Relaxed structures: Cd5STe4

One point defect at a time was put into Cd5STe4: Cd vacancy (site 3 of 5); Te-on-Cd antisite (site 3 of 5); H interstitial. The perfect cell has 30 atoms. Its lattice was held, and the atoms relaxed.

Cd5STe4 (Cm), relaxed in r2SCAN:
{"group": "Cm", "cell": {"a": 15.057, "b": 4.547, "c": 11.118, "beta": 119.84}, "sites": [["Cd", "2a", 0.018, 0, 0.0038], ["Cd", "2a", 0.0949, 0.5, 0.4034], ["Cd", "2a", 0.2059, 0, 0.8243], ["Cd", "2a", 0.2859, 0.5, 0.1752], ["Cd", "2a", 0.3959, 0, 0.5944], ["S", "2a", 0.2031, 0, 0.053], ["Te", "2a", 0.1038, 0.5, 0.6632], ["Te", "2a", 0.2933, 0.5, 0.4355], ["Te", "2a", 0.4053, 0, 0.8547], ["Te", "2a", 0.4939, 0.5, 0.2424]]}

Cd5STe4 (Cm), relaxed in r2SCAN+D4:
{"group": "Cm", "cell": {"a": 14.994, "b": 4.529, "c": 11.071, "beta": 119.87}, "sites": [["Cd", "2a", 0.0182, 0, 0.0038], ["Cd", "2a", 0.0948, 0.5, 0.4037], ["Cd", "2a", 0.2061, 0, 0.8245], ["Cd", "2a", 0.2858, 0.5, 0.1749], ["Cd", "2a", 0.3957, 0, 0.5941], ["S", "2a", 0.2033, 0, 0.0533], ["Te", "2a", 0.1038, 0.5, 0.6635], ["Te", "2a", 0.2931, 0.5, 0.4352], ["Te", "2a", 0.4054, 0, 0.8547], ["Te", "2a", 0.4939, 0.5, 0.2423]]}

A neutral Cd vacancy (site 3 of 5) in Cd5STe4 (Cm), 30-atom cell, spin-polarized, relaxed in r2SCAN:
29
Lattice="7.5286 -6.8205 -0.0218 7.5286 6.8205 -0.0218 -5.5033 0 9.6603" pbc="T T T"
Te 8.183 -4.534 1.365
Te 8.1 0 1.404
Te 8.183 4.534 1.365
Cd 3.528 -2.173 1.732
Cd 10.959 0 1.679
Cd 3.528 2.173 1.732
Te 4.126 -4.537 3.252
Te 4.126 4.537 3.252
Te 3.94 0 3.467
Cd 6.897 -4.631 3.926
Cd 6.714 0 3.903
Cd 6.897 4.631 3.926
Te 7.523 -2.277 5.419
Te 7.523 2.277 5.419
Te 0.29 0 5.457
Cd 2.819 -4.461 5.783
Cd 2.819 4.461 5.783
Te 3.397 -2.078 7.19
Te 3.397 2.078 7.19
Te -4.058 0 7.284
Cd -1.244 0 7.844
Cd 6.126 -2.284 7.933
Cd 6.126 2.284 7.933
S -0.743 -2.262 9.134
S 6.776 0 9.124
S -0.743 2.262 9.134
Cd 1.806 -2.272 9.518
Cd 1.806 2.272 9.518
Cd 9.308 0 9.577

A neutral Cd vacancy (site 3 of 5) in Cd5STe4 (Cm), 30-atom cell, spin-polarized, relaxed in PBEsol:
29
Lattice="7.4506 -6.7497 -0.0191 7.4506 6.7497 -0.0191 -5.4432 0 9.5633" pbc="T T T"
Te 8.108 -4.482 1.352
Te 8.008 0 1.388
Te 8.108 4.482 1.352
Cd 3.499 -2.15 1.732
Cd 10.841 0 1.669
Cd 3.499 2.15 1.732
Te 4.091 -4.493 3.233
Te 4.091 4.493 3.233
Te 3.869 0 3.487
Cd 6.84 -4.592 3.891
Cd 6.635 0 3.865
Cd 6.84 4.592 3.891
Te 7.445 -2.254 5.367
Te 0.359 0 5.41
Te 7.445 2.254 5.367
Cd 2.795 -4.405 5.745
Cd 2.795 4.405 5.745
Te 3.342 -2.001 7.08
Te 3.342 2.001 7.08
Te -4.009 0 7.209
Cd 6.041 -2.26 7.85
Cd -1.219 0 7.754
Cd 6.041 2.26 7.85
S -0.738 -2.238 9.046
S 6.702 0 9.034
S -0.738 2.238 9.046
Cd 1.793 -2.251 9.405
Cd 1.793 2.251 9.405
Cd 9.216 0 9.485

A neutral Cd vacancy (site 3 of 5) in Cd5STe4 (Cm), 30-atom cell, spin-polarized, relaxed in r2SCAN+D4:
29
Lattice="7.4972 -6.7928 -0.0235 7.4972 6.7928 -0.0235 -5.4828 0 9.6178" pbc="T T T"
Te 8.152 -4.511 1.352
Te 8.058 0 1.398
Te 8.152 4.511 1.352
Cd 3.514 -2.159 1.73
Cd 10.905 0 1.669
Cd 3.514 2.159 1.73
Te 4.113 -4.519 3.236
Te 4.113 4.519 3.236
Te 3.908 0 3.479
Cd 6.874 -4.617 3.908
Cd 6.677 0 3.888
Cd 6.874 4.617 3.908
Te 7.492 -2.269 5.396
Te 0.317 0 5.438
Te 7.492 2.269 5.396
Cd 2.81 -4.436 5.758
Cd 2.81 4.436 5.758
Te 3.375 -2.043 7.141
Te 3.375 2.043 7.141
Te -4.04 0 7.25
Cd -1.236 0 7.8
Cd 6.092 -2.274 7.898
Cd 6.092 2.274 7.898
S -0.748 -2.252 9.092
S 6.743 0 9.081
S -0.748 2.252 9.092
Cd 1.794 -2.261 9.464
Cd 9.267 0 9.53
Cd 1.794 2.261 9.464

A neutral Te-on-Cd antisite (site 3 of 5) in Cd5STe4 (Cm), 30-atom cell, relaxed in r2SCAN:
30
Lattice="7.5286 -6.8205 -0.0218 7.5286 6.8205 -0.0218 -5.5033 0 9.6603" pbc="T T T"
Cd 7.148 -2.231 0.052
Cd 7.148 2.231 0.052
Te 8.053 -4.54 1.402
Te 8.221 0 1.361
Te 8.053 4.54 1.402
Cd 3.341 -2.318 1.597
Cd 3.341 2.318 1.597
Cd 11.037 0 1.675
Te 4.256 0 2.928
Te 4.063 -4.515 3.218
Te 4.063 4.515 3.218
Cd 6.931 0 3.875
Cd 6.785 -4.672 3.963
Cd 6.785 4.672 3.963
Te 7.475 -2.307 5.384
Te 7.475 2.307 5.384
Te 0.085 0 5.485
Cd 2.735 -4.552 5.691
Cd 2.735 4.552 5.691
Te 3.755 0 5.903
Te 10.883 0 7.247
Te 3.482 -2.418 7.472
Te 3.482 2.418 7.472
Cd -1.396 0 7.814
Cd 6.292 -2.277 7.947
Cd 6.292 2.277 7.947
S -0.798 -2.247 9.097
S 6.78 0 9.108
S -0.798 2.247 9.097
Cd 9.288 0 9.584

A neutral Te-on-Cd antisite (site 3 of 5) in Cd5STe4 (Cm), 30-atom cell, relaxed in PBEsol:
30
Lattice="7.4506 -6.7497 -0.0191 7.4506 6.7497 -0.0191 -5.4432 0 9.5633" pbc="T T T"
Cd 7.063 -2.204 0.054
Cd 7.063 2.204 0.054
Te 7.969 -4.489 1.39
Te 8.134 0 1.356
Te 7.969 4.489 1.39
Cd 3.307 -2.303 1.583
Cd 3.307 2.303 1.583
Cd 10.922 0 1.66
Te 4.212 0 2.895
Te 4.032 -4.472 3.191
Te 4.032 4.472 3.191
Cd 6.857 0 3.846
Cd 6.726 -4.638 3.932
Cd 6.726 4.638 3.932
Te 7.39 -2.287 5.333
Te 7.39 2.287 5.333
Te 0.156 0 5.443
Cd 2.703 -4.502 5.634
Cd 2.703 4.502 5.634
Te 3.73 0 5.835
Te 10.774 0 7.173
Te 3.437 -2.403 7.406
Te 3.437 2.403 7.406
Cd -1.376 0 7.72
Cd 6.218 -2.25 7.871
Cd 6.218 2.25 7.871
S -0.798 -2.22 9.001
S 6.712 0 9.018
S -0.798 2.22 9.001
Cd 9.198 0 9.489

A neutral Te-on-Cd antisite (site 3 of 5) in Cd5STe4 (Cm), 30-atom cell, relaxed in r2SCAN+D4:
30
Lattice="7.4972 -6.7928 -0.0235 7.4972 6.7928 -0.0235 -5.4828 0 9.6178" pbc="T T T"
Cd 7.109 -2.216 0.052
Cd 7.109 2.216 0.052
Te 8.012 -4.519 1.394
Te 8.192 0 1.354
Te 8.012 4.519 1.394
Cd 3.319 -2.311 1.585
Cd 3.319 2.311 1.585
Cd 10.997 0 1.668
Te 4.237 0 2.902
Te 4.05 -4.494 3.203
Te 4.05 4.494 3.203
Cd 6.901 0 3.855
Cd 6.76 -4.66 3.951
Cd 6.76 4.66 3.951
Te 7.441 -2.298 5.358
Te 7.441 2.298 5.358
Te 0.112 0 5.47
Cd 2.723 -4.527 5.664
Cd 2.723 4.527 5.664
Te 3.75 0 5.872
Te 10.836 0 7.206
Te 3.461 -2.408 7.443
Te 3.461 2.408 7.443
Cd -1.392 0 7.775
Cd 6.263 -2.266 7.91
Cd 6.263 2.266 7.91
S -0.804 -2.236 9.05
S 6.749 0 9.064
S -0.804 2.236 9.05
Cd 9.25 0 9.533

A neutral H interstitial in Cd5STe4 (Cm), 30-atom cell, relaxed in r2SCAN:
31
Lattice="7.5286 -6.8205 -0.0218 7.5286 6.8205 -0.0218 -5.5033 0 9.6603" pbc="T T T"
Te 8.154 -4.468 1.411
Te 8.03 0 1.388
Te 8.154 4.468 1.411
Cd 3.453 -2.305 1.702
Cd 3.453 2.305 1.702
Cd 10.8 0 1.787
Te 4.105 -4.558 3.238
Te 4.04 0 3.213
Te 4.105 4.558 3.238
Cd 6.846 -4.571 3.917
Cd 6.761 0 3.901
Cd 6.846 4.571 3.917
Te 7.475 -2.266 5.406
Te 0.028 0 5.44
Te 7.475 2.266 5.406
Cd 2.745 -4.505 5.699
Cd 2.822 0 5.73
Cd 2.745 4.505 5.699
Te -3.984 0 7.127
Te 3.393 -2.281 7.271
Te 3.393 2.281 7.271
Cd 6.142 -2.434 7.89
Cd -1.267 0 7.949
Cd 6.142 2.434 7.89
S 6.328 0 9.043
S -0.77 -2.235 9.154
S -0.77 2.235 9.154
H 7.649 0 9.417
Cd 1.744 -2.262 9.562
Cd -5.126 0 9.645
Cd 1.744 2.262 9.562

A neutral H interstitial in Cd5STe4 (Cm), 30-atom cell, relaxed in PBEsol:
31
Lattice="7.4506 -6.7497 -0.0191 7.4506 6.7497 -0.0191 -5.4432 0 9.5633" pbc="T T T"
Cd 0.417 0 0.003
Te 8.063 -4.41 1.406
Te 7.952 0 1.378
Te 8.063 4.41 1.406
Cd 3.413 -2.283 1.685
Cd 3.413 2.283 1.685
Cd 10.7 0 1.756
Te 4.057 -4.512 3.208
Te 3.998 0 3.176
Te 4.057 4.512 3.208
Cd 6.766 -4.529 3.886
Cd 6.692 0 3.864
Cd 6.766 4.529 3.886
Te 7.394 -2.244 5.353
Te 0.03 0 5.393
Te 7.394 2.244 5.353
Cd 2.713 -4.451 5.644
Cd 2.713 4.451 5.644
Cd 2.797 0 5.669
Te -3.952 0 7.048
Te 3.359 -2.253 7.204
Te 3.359 2.253 7.204
Cd 6.082 -2.4 7.815
Cd 6.082 2.4 7.815
Cd -1.266 0 7.87
S 6.289 0 8.951
S -0.768 -2.213 9.06
S -0.768 2.213 9.06
H 7.628 0 9.328
Cd 1.719 -2.231 9.466
Cd 1.719 2.231 9.466

A neutral H interstitial in Cd5STe4 (Cm), 30-atom cell, relaxed in r2SCAN+D4:
31
Lattice="7.4972 -6.7928 -0.0235 7.4972 6.7928 -0.0235 -5.4828 0 9.6178" pbc="T T T"
Te 8.158 -4.467 1.419
Te 7.991 0 1.39
Te 8.158 4.467 1.419
Cd 3.461 -2.302 1.696
Cd 3.461 2.302 1.696
Cd 10.759 0 1.759
Te 4.122 -4.552 3.219
Te 4.039 0 3.196
Te 4.122 4.552 3.219
Cd 6.851 -4.547 3.902
Cd 6.737 0 3.899
Cd 6.851 4.547 3.902
Te 7.461 -2.25 5.4
Te 0.042 0 5.43
Te 7.461 2.25 5.4
Cd 2.759 -4.534 5.668
Cd 2.823 0 5.702
Cd 2.759 4.534 5.668
Te 3.35 -2.291 7.228
Te -3.952 0 7.161
Te 3.35 2.291 7.228
Cd 6.073 -2.424 7.832
Cd 6.073 2.424 7.832
Cd -1.252 0 7.923
S 6.2 0 8.96
S -0.752 -2.246 9.108
S -0.752 2.246 9.108
H 7.584 0 9.262
Cd 1.749 -2.28 9.55
Cd -5.336 0 9.587
Cd 1.749 2.28 9.55
